Relaxed structures: C6H18Cr2N12

Hydrostatic pressure was applied to C6H18Cr2N12. The atoms and the lattice relaxed at each pressure.

C6H18Cr2N12 (R-3), spin-polarized, relaxed in r2SCAN+rVV10:
{"group": "R-3", "cell": {"a": 11.061, "c": 10.769}, "sites": [["C", "18f", 0.0152, 0.1592, 0.1078], ["Cr", "3a", 0, 0, 0], ["Cr", "3b", 0, 0, 0.5], ["H", "18f", 0.0058, 0.7736, 0.4265], ["H", "18f", 0.0215, 0.8672, 0.3043], ["H", "18f", 0.0998, 0.8681, 0.6358], ["N", "18f", 0.0263, 0.2502, 0.1701], ["N", "18f", 0.0302, 0.1658, 0.6132]]}

C6H18Cr2N12 (R-3), spin-polarized, relaxed in rVV10:
{"group": "R-3", "cell": {"a": 11.108, "c": 10.831}, "sites": [["C", "18f", 0.0154, 0.159, 0.1077], ["Cr", "3a", 0, 0, 0], ["Cr", "3b", 0, 0, 0.5], ["H", "18f", 0.0075, 0.773, 0.4263], ["H", "18f", 0.0235, 0.8672, 0.3037], ["H", "18f", 0.1003, 0.5647, 0.3037], ["N", "18f", 0.0265, 0.2499, 0.1707], ["N", "18f", 0.029, 0.1665, 0.6139]]}

C6H18Cr2N12 (R-3), at 1 GPa, spin-polarized, relaxed in r2SCAN+rVV10:
{"group": "R-3", "cell": {"a": 10.896, "c": 10.567}, "sites": [["C", "18f", 0.0104, 0.1601, 0.1072], ["Cr", "3a", 0, 0, 0], ["Cr", "3b", 0, 0, 0.5], ["H", "18f", 0.0002, 0.7679, 0.4259], ["H", "18f", 0.0208, 0.8644, 0.3012], ["H", "18f", 0.0969, 0.8636, 0.6401], ["N", "18f", 0.0177, 0.2529, 0.1673], ["N", "18f", 0.0332, 0.1684, 0.6154]]}

C6H18Cr2N12 (R-3), at 1 GPa, spin-polarized, relaxed in rVV10:
{"group": "R-3", "cell": {"a": 10.944, "c": 10.635}, "sites": [["C", "18f", 0.0103, 0.1597, 0.1072], ["Cr", "3a", 0, 0, 0], ["Cr", "3b", 0, 0, 0.5], ["H", "18f", 0.002, 0.7672, 0.4258], ["H", "18f", 0.0241, 0.8649, 0.3011], ["H", "18f", 0.0992, 0.8653, 0.642], ["N", "18f", 0.0174, 0.2521, 0.1684], ["N", "18f", 0.0314, 0.1688, 0.616]]}

C6H18Cr2N12 (R-3), at 2 GPa, spin-polarized, relaxed in r2SCAN+rVV10:
{"group": "R-3", "cell": {"a": 10.783, "c": 10.398}, "sites": [["C", "18f", 0.0078, 0.1613, 0.1066], ["Cr", "3a", 0, 0, 0], ["Cr", "3b", 0, 0, 0.5], ["H", "18f", 0.0032, 0.2357, 0.5744], ["H", "18f", 0.0212, 0.8627, 0.2987], ["H", "18f", 0.0953, 0.8614, 0.6437], ["N", "18f", 0.0123, 0.2557, 0.1643], ["N", "18f", 0.0346, 0.1698, 0.6172]]}

C6H18Cr2N12 (R-3), at 2 GPa, spin-polarized, relaxed in rVV10:
{"group": "R-3", "cell": {"a": 10.838, "c": 10.459}, "sites": [["C", "18f", 0.0082, 0.1609, 0.1067], ["Cr", "3a", 0, 0, 0], ["Cr", "3b", 0, 0, 0.5], ["H", "18f", 0.0015, 0.2361, 0.5747], ["H", "18f", 0.0234, 0.8631, 0.2982], ["H", "18f", 0.0973, 0.8626, 0.645], ["N", "18f", 0.0127, 0.2551, 0.1654], ["N", "18f", 0.0333, 0.1703, 0.6179]]}

C6H18Cr2N12 (R-3), at 4 GPa, spin-polarized, relaxed in r2SCAN+rVV10:
{"group": "R-3", "cell": {"a": 10.625, "c": 10.123}, "sites": [["C", "18f", 0.0055, 0.1636, 0.1054], ["Cr", "3a", 0, 0, 0], ["Cr", "3b", 0, 0, 0.5], ["H", "18f", 0.007, 0.24, 0.5747], ["H", "18f", 0.023, 0.8607, 0.2946], ["H", "18f", 0.0939, 0.8594, 0.6492], ["N", "18f", 0.0061, 0.2606, 0.1588], ["N", "18f", 0.0356, 0.1713, 0.6201]]}

C6H18Cr2N12 (R-3), at 4 GPa, spin-polarized, relaxed in rVV10:
{"group": "R-3", "cell": {"a": 10.683, "c": 10.179}, "sites": [["C", "18f", 0.0061, 0.1633, 0.1056], ["Cr", "3a", 0, 0, 0], ["Cr", "3b", 0, 0, 0.5], ["H", "18f", 0.0056, 0.2402, 0.5753], ["H", "18f", 0.0239, 0.8608, 0.2936], ["H", "18f", 0.0952, 0.8598, 0.65], ["N", "18f", 0.0066, 0.2601, 0.1597], ["N", "18f", 0.0348, 0.1718, 0.621]]}
